Relaxed structures: Zr6PtSb2

In Zr6PtSb2, one Sb atom in 12 was replaced by As or In. All runs used one cell of 54 atoms, in which the atoms and the lattice relaxed.

Zr6PtSb2 (P31m), relaxed in r2SCAN+SOC:
{"group": "P31m", "cell": {"a": 7.845, "c": 3.712}, "sites": [["Pt", "1a", 0, 0, 0.0004], ["Sb", "2b", "1/3", "2/3", 0.5], ["Zr", "3c", 0, 0.2503, 0.4999], ["Zr", "3c", 0, 0.5945, 0]]}

Zr6PtSb2 (P31m), relaxed in HSE12:
{"group": "P31m", "cell": {"a": 7.823, "c": 3.683}, "sites": [["Pt", "1a", 0, 0, 0.9996], ["Sb", "2b", "1/3", "2/3", 0.5001], ["Zr", "3c", 0, 0.4051, 0.0001], ["Zr", "3c", 0, 0.7495, 0.5]]}

As substituting for Sb in Zr6PtSb2 (P31m), 1 in 12, relaxed in r2SCAN:
{"group": "R3", "cell": {"a": 13.556, "c": 22.248}, "sites": [["As", "3a", 0, 0, 0.0833], ["Pt", "9b", 0, 0.3327, 0.0004], ["Pt", "9b", 0.0009, 0.3338, 0.8331], ["Sb", "3a", 0, 0, 0.2507], ["Sb", "3a", 0, 0, 0.4171], ["Sb", "3a", 0, 0, 0.5834], ["Sb", "3a", 0, 0, 0.7496], ["Sb", "3a", 0, 0, 0.9159], ["Sb", "9b", 0.001, 0.6671, 0.75], ["Sb", "9b", 0.0014, 0.6678, 0.9167], ["Zr", "9b", 0.0606, 0.8683, 0.1647], ["Zr", "9b", 0.0608, 0.8684, 0.0019], ["Zr", "9b", 0.0627, 0.8645, 0.3338], ["Zr", "9b", 0.0631, 0.8644, 0.5003], ["Zr", "9b", 0.0632, 0.8647, 0.8328], ["Zr", "9b", 0.0633, 0.8643, 0.6664], ["Zr", "9b", 0.1667, 0.4161, 0.2498], ["Zr", "9b", 0.1667, 0.417, 0.9169], ["Zr", "9b", 0.1669, 0.4169, 0.4165], ["Zr", "9b", 0.1671, 0.4163, 0.0836], ["Zr", "9b", 0.1671, 0.4171, 0.5833], ["Zr", "9b", 0.1701, 0.422, 0.7499]]}

As substituting for Sb in Zr6PtSb2 (P31m), 1 in 12, relaxed in PBEsol:
{"group": "R3", "cell": {"a": 13.441, "c": 21.935}, "sites": [["As", "3a", 0, 0, 0.75], ["Pt", "9b", 0.0008, 0.3339, 0.3339], ["Pt", "9b", 0.0009, 0.3339, 0.4997], ["Sb", "3a", 0, 0, 0.0838], ["Sb", "3a", 0, 0, 0.2501], ["Sb", "3a", 0, 0, 0.4162], ["Sb", "3a", 0, 0, 0.5825], ["Sb", "3a", 0, 0, 0.9175], ["Sb", "9b", 0.0011, 0.6671, "5/12"], ["Sb", "9b", 0.0015, 0.6678, 0.5833], ["Zr", "9b", 0.0609, 0.8685, 0.8314], ["Zr", "9b", 0.0611, 0.8687, 0.6686], ["Zr", "9b", 0.0632, 0.8648, 0.0005], ["Zr", "9b", 0.0636, 0.8646, 0.1669], ["Zr", "9b", 0.0638, 0.8646, 0.3331], ["Zr", "9b", 0.0638, 0.865, 0.4995], ["Zr", "9b", 0.1677, 0.4175, 0.5836], ["Zr", "9b", 0.1678, 0.4166, 0.9165], ["Zr", "9b", 0.1682, 0.4176, 0.2498], ["Zr", "9b", 0.1682, 0.4174, 0.0832], ["Zr", "9b", 0.1683, 0.4169, 0.7502], ["Zr", "9b", 0.1714, 0.4229, 0.4166]]}

As substituting for Sb in Zr6PtSb2 (P31m), 1 in 12, relaxed in r2SCAN+SOC:
{"group": "R3", "cell": {"a": 13.55, "c": 22.248}, "sites": [["As", "3a", 0, 0, 0.0833], ["Pt", "9b", 0, 0.3327, 0.0004], ["Pt", "9b", 0.0009, 0.3338, 0.833], ["Sb", "3a", 0, 0, 0.2506], ["Sb", "3a", 0, 0, 0.4171], ["Sb", "3a", 0, 0, 0.5834], ["Sb", "3a", 0, 0, 0.7496], ["Sb", "3a", 0, 0, 0.916], ["Sb", "9b", 0.0009, 0.6671, 0.75], ["Sb", "9b", 0.0014, 0.6678, 0.9167], ["Zr", "9b", 0.0607, 0.8683, 0.1647], ["Zr", "9b", 0.061, 0.8685, 0.002], ["Zr", "9b", 0.0629, 0.8646, 0.3338], ["Zr", "9b", 0.0632, 0.8645, 0.5003], ["Zr", "9b", 0.0634, 0.8648, 0.8328], ["Zr", "9b", 0.0634, 0.8644, 0.6664], ["Zr", "9b", 0.1665, 0.4161, 0.2498], ["Zr", "9b", 0.1666, 0.4169, 0.9169], ["Zr", "9b", 0.1668, 0.4168, 0.4165], ["Zr", "9b", 0.167, 0.4162, 0.0836], ["Zr", "9b", 0.167, 0.417, 0.5833], ["Zr", "9b", 0.17, 0.4218, 0.7499]]}

As substituting for Sb in Zr6PtSb2 (P31m), 1 in 12, relaxed in HSE06:
{"group": "R3", "cell": {"a": 13.52, "c": 22.101}, "sites": [["As", "3a", 0, 0, 0.7499], ["Pt", "9b", 0.0007, 0.334, 0.3338], ["Pt", "9b", 0.0008, 0.3338, 0.4997], ["Sb", "3a", 0, 0, 0.0836], ["Sb", "3a", 0, 0, 0.25], ["Sb", "3a", 0, 0, 0.4164], ["Sb", "3a", 0, 0, 0.5827], ["Sb", "3a", 0, 0, 0.9173], ["Sb", "9b", 0.0009, 0.6671, 0.4167], ["Sb", "9b", 0.0013, 0.6677, 0.5833], ["Zr", "9b", 0.061, 0.8683, 0.8314], ["Zr", "9b", 0.0614, 0.8685, 0.6687], ["Zr", "9b", 0.0632, 0.8648, 0.0004], ["Zr", "9b", 0.0635, 0.8647, 0.167], ["Zr", "9b", 0.0636, 0.8646, 0.333], ["Zr", "9b", 0.0636, 0.8649, 0.4996], ["Zr", "9b", 0.1667, 0.4162, 0.9165], ["Zr", "9b", 0.1667, 0.417, 0.5835], ["Zr", "9b", 0.167, 0.4169, 0.0832], ["Zr", "9b", 0.1672, 0.4171, 0.25], ["Zr", "9b", 0.1673, 0.4164, 0.7503], ["Zr", "9b", 0.1701, 0.4218, 0.4165]]}

As substituting for Sb in Zr6PtSb2 (P31m), 1 in 12, relaxed in HSE12:
{"group": "R3", "cell": {"a": 13.511, "c": 22.081}, "sites": [["As", "3a", 0, 0, 0.0833], ["Pt", "9b", 0, 0.3327, 0.0004], ["Pt", "9b", 0.0008, 0.3337, 0.833], ["Sb", "3a", 0, 0, 0.2506], ["Sb", "3a", 0, 0, 0.4169], ["Sb", "3a", 0, 0, 0.5833], ["Sb", "3a", 0, 0, 0.7497], ["Sb", "3a", 0, 0, 0.9161], ["Sb", "9b", 0.0008, 0.6671, 0.75], ["Sb", "9b", 0.0013, 0.6677, 0.9167], ["Zr", "9b", 0.0611, 0.8682, 0.1647], ["Zr", "9b", 0.0615, 0.8685, 0.002], ["Zr", "9b", 0.0632, 0.8648, 0.3337], ["Zr", "9b", 0.0636, 0.8647, 0.5004], ["Zr", "9b", 0.0636, 0.8646, 0.6662], ["Zr", "9b", 0.0636, 0.8649, 0.8329], ["Zr", "9b", 0.1666, 0.4161, 0.2498], ["Zr", "9b", 0.1667, 0.4169, 0.9168], ["Zr", "9b", 0.1669, 0.4169, 0.4165], ["Zr", "9b", 0.1671, 0.4171, 0.5834], ["Zr", "9b", 0.1672, 0.4164, 0.0836], ["Zr", "9b", 0.17, 0.4216, 0.7499]]}

In substituting for Sb in Zr6PtSb2 (P31m), 1 in 12, relaxed in r2SCAN:
{"group": "R3", "cell": {"a": 13.619, "c": 22.211}, "sites": [["In", "3a", 0, 0, 0.75], ["Pt", "9b", 0.0001, 0.3337, 0.8334], ["Pt", "9b", 0.0001, 0.3333, 0.6667], ["Sb", "3a", 0, 0, 0.0829], ["Sb", "3a", 0, 0, 0.25], ["Sb", "3a", 0, 0, 0.417], ["Sb", "3a", 0, 0, 0.5858], ["Sb", "3a", 0, 0, 0.914], ["Sb", "9b", 0.0001, 0.6658, 0.75], ["Sb", "9b", 0.0001, 0.6671, 0.25], ["Zr", "9b", 0.0623, 0.8653, 0.5006], ["Zr", "9b", 0.0626, 0.8649, 0.3334], ["Zr", "9b", 0.0628, 0.8656, 0.9993], ["Zr", "9b", 0.0629, 0.8653, 0.1667], ["Zr", "9b", 0.0643, 0.8629, 0.6667], ["Zr", "9b", 0.0645, 0.8629, 0.8333], ["Zr", "9b", 0.1669, 0.4167, 0.4168], ["Zr", "9b", 0.167, 0.417, 0.0833], ["Zr", "9b", 0.1673, 0.4172, 0.2505], ["Zr", "9b", 0.1674, 0.4172, 0.9166], ["Zr", "9b", 0.1675, 0.4175, 0.7498], ["Zr", "9b", 0.1675, 0.4172, 0.5829]]}

In substituting for Sb in Zr6PtSb2 (P31m), 1 in 12, relaxed in PBEsol:
{"group": "R3", "cell": {"a": 13.501, "c": 21.901}, "sites": [["In", "3a", 0, 0, 0.0833], ["Pt", "9b", 0, 0.3336, 0.1668], ["Pt", "9b", 0.0002, 0.3334, 0], ["Sb", "3a", 0, 0, 0.2476], ["Sb", "3a", 0, 0, 0.4164], ["Sb", "3a", 0, 0, 0.5834], ["Sb", "3a", 0, 0, 0.7503], ["Sb", "3a", 0, 0, 0.919], ["Sb", "9b", 0, 0.6659, 0.0833], ["Sb", "9b", 0.0001, 0.6671, 0.5833], ["Zr", "9b", 0.0628, 0.8655, 0.8338], ["Zr", "9b", 0.0632, 0.8652, 0.6668], ["Zr", "9b", 0.0633, 0.8658, 0.3328], ["Zr", "9b", 0.0635, 0.8655, 0.5], ["Zr", "9b", 0.0647, 0.8632, 0.9998], ["Zr", "9b", 0.0649, 0.8633, 0.1668], ["Zr", "9b", 0.1682, 0.4176, 0.4166], ["Zr", "9b", 0.1683, 0.4175, 0.7501], ["Zr", "9b", 0.1685, 0.4178, 0.5838], ["Zr", "9b", 0.1686, 0.4178, 0.25], ["Zr", "9b", 0.1686, 0.418, 0.0832], ["Zr", "9b", 0.1687, 0.4178, 0.9162]]}

In substituting for Sb in Zr6PtSb2 (P31m), 1 in 12, relaxed in r2SCAN+SOC:
{"group": "R3", "cell": {"a": 13.612, "c": 22.212}, "sites": [["In", "3a", 0, 0, 0.7499], ["Pt", "9b", 0.0001, 0.3333, 0.6667], ["Pt", "9b", 0.0002, 0.3337, 0.8333], ["Sb", "3a", 0, 0, 0.083], ["Sb", "3a", 0, 0, 0.2501], ["Sb", "3a", 0, 0, 0.4171], ["Sb", "3a", 0, 0, 0.5858], ["Sb", "3a", 0, 0, 0.9141], ["Sb", "9b", 0, 0.6659, 0.75], ["Sb", "9b", 0.0001, 0.6671, 0.25], ["Zr", "9b", 0.0625, 0.8654, 0.5006], ["Zr", "9b", 0.0628, 0.865, 0.3335], ["Zr", "9b", 0.0629, 0.8657, 0.9993], ["Zr", "9b", 0.0631, 0.8653, 0.1667], ["Zr", "9b", 0.0645, 0.8631, 0.6666], ["Zr", "9b", 0.0646, 0.863, 0.8333], ["Zr", "9b", 0.1669, 0.4169, 0.4168], ["Zr", "9b", 0.1669, 0.4169, 0.0833], ["Zr", "9b", 0.1671, 0.4171, 0.2505], ["Zr", "9b", 0.1673, 0.4172, 0.9166], ["Zr", "9b", 0.1674, 0.4171, 0.5829], ["Zr", "9b", 0.1675, 0.4174, 0.7499]]}

In substituting for Sb in Zr6PtSb2 (P31m), 1 in 12, relaxed in HSE06:
{"group": "R3", "cell": {"a": 13.579, "c": 22.094}, "sites": [["In", "3a", 0, 0, 0.0833], ["Pt", "9b", 0.0002, 0.3334, 0], ["Pt", "9b", 0.0002, 0.3339, 0.1668], ["Sb", "3a", 0, 0, 0.2474], ["Sb", "3a", 0, 0, 0.4163], ["Sb", "3a", 0, 0, 0.5834], ["Sb", "3a", 0, 0, 0.7503], ["Sb", "3a", 0, 0, 0.9191], ["Sb", "9b", 0.0001, 0.666, 0.0833], ["Sb", "9b", 0.0002, 0.6671, 0.5833], ["Zr", "9b", 0.0628, 0.8655, 0.8339], ["Zr", "9b", 0.063, 0.8651, 0.6668], ["Zr", "9b", 0.0631, 0.8658, 0.3326], ["Zr", "9b", 0.0633, 0.8654, 0.5001], ["Zr", "9b", 0.0647, 0.8631, 0.9999], ["Zr", "9b", 0.0649, 0.863, 0.1668], ["Zr", "9b", 0.1666, 0.4165, 0.7502], ["Zr", "9b", 0.1671, 0.4169, 0.4166], ["Zr", "9b", 0.1673, 0.4173, 0.5839], ["Zr", "9b", 0.1674, 0.4174, 0.0832], ["Zr", "9b", 0.1675, 0.4172, 0.25], ["Zr", "9b", 0.1675, 0.4172, 0.9161]]}

In substituting for Sb in Zr6PtSb2 (P31m), 1 in 12, relaxed in HSE12:
{"group": "R3", "cell": {"a": 13.57, "c": 22.079}, "sites": [["In", "3a", 0, 0, 0.0834], ["Pt", "9b", 0.0001, 0.3334, 0], ["Pt", "9b", 0.0003, 0.334, 0.1668], ["Sb", "3a", 0, 0, 0.2475], ["Sb", "3a", 0, 0, 0.4163], ["Sb", "3a", 0, 0, 0.5834], ["Sb", "3a", 0, 0, 0.7503], ["Sb", "3a", 0, 0, 0.919], ["Sb", "9b", 0.0001, 0.666, 0.0833], ["Sb", "9b", 0.0002, 0.6671, 0.5833], ["Zr", "9b", 0.0628, 0.8656, 0.8339], ["Zr", "9b", 0.0631, 0.8652, 0.6668], ["Zr", "9b", 0.0632, 0.8658, 0.3326], ["Zr", "9b", 0.0634, 0.8655, 0.5001], ["Zr", "9b", 0.0648, 0.8632, 0.9999], ["Zr", "9b", 0.0649, 0.863, 0.1668], ["Zr", "9b", 0.1665, 0.4165, 0.7502], ["Zr", "9b", 0.167, 0.4169, 0.4166], ["Zr", "9b", 0.1672, 0.4172, 0.5839], ["Zr", "9b", 0.1673, 0.4174, 0.0832], ["Zr", "9b", 0.1674, 0.4172, 0.9161], ["Zr", "9b", 0.1674, 0.4171, 0.25]]}
